Relaxed structures: TaRu3

In TaRu3, one Ru atom in 24 was replaced by Fe or Au. All runs used one cell of 32 atoms, in which the atoms and the lattice relaxed.

Fe substituting for Ru in TaRu3 (Pm-3m), 1 in 24, spin-polarized, relaxed in PBE (VASP):
{"group": "P4/mmm", "cell": {"a": 7.792, "c": 7.761}, "sites": [["Fe", "1a", 0, 0, 0], ["Ru", "1b", 0, 0, 0.5], ["Ru", "1c", 0.5, 0.5, 0], ["Ru", "1d", 0.5, 0.5, 0.5], ["Ru", "2e", 0, 0.5, 0.5], ["Ru", "2f", 0, 0.5, 0], ["Ru", "8s", 0, 0.2473, 0.2474], ["Ru", "8t", 0.2496, 0.5, 0.2502], ["Ta", "4j", 0.2511, 0.2511, 0], ["Ta", "4k", 0.2492, 0.2492, 0.5]]}

Au substituting for Ru in TaRu3 (Pm-3m), 1 in 24, relaxed in PBE (VASP):
{"group": "P4/mmm", "cell": {"a": 7.821, "c": 7.781}, "sites": [["Au", "1a", 0, 0, 0], ["Ru", "1b", 0, 0, 0.5], ["Ru", "1c", 0.5, 0.5, 0], ["Ru", "1d", 0.5, 0.5, 0.5], ["Ru", "2e", 0, 0.5, 0.5], ["Ru", "2f", 0, 0.5, 0], ["Ru", "8s", 0, 0.2522, 0.2526], ["Ru", "8t", 0.2495, 0.5, 0.2503], ["Ta", "4j", 0.2561, 0.2561, 0], ["Ta", "4k", 0.2494, 0.2494, 0.5]]}
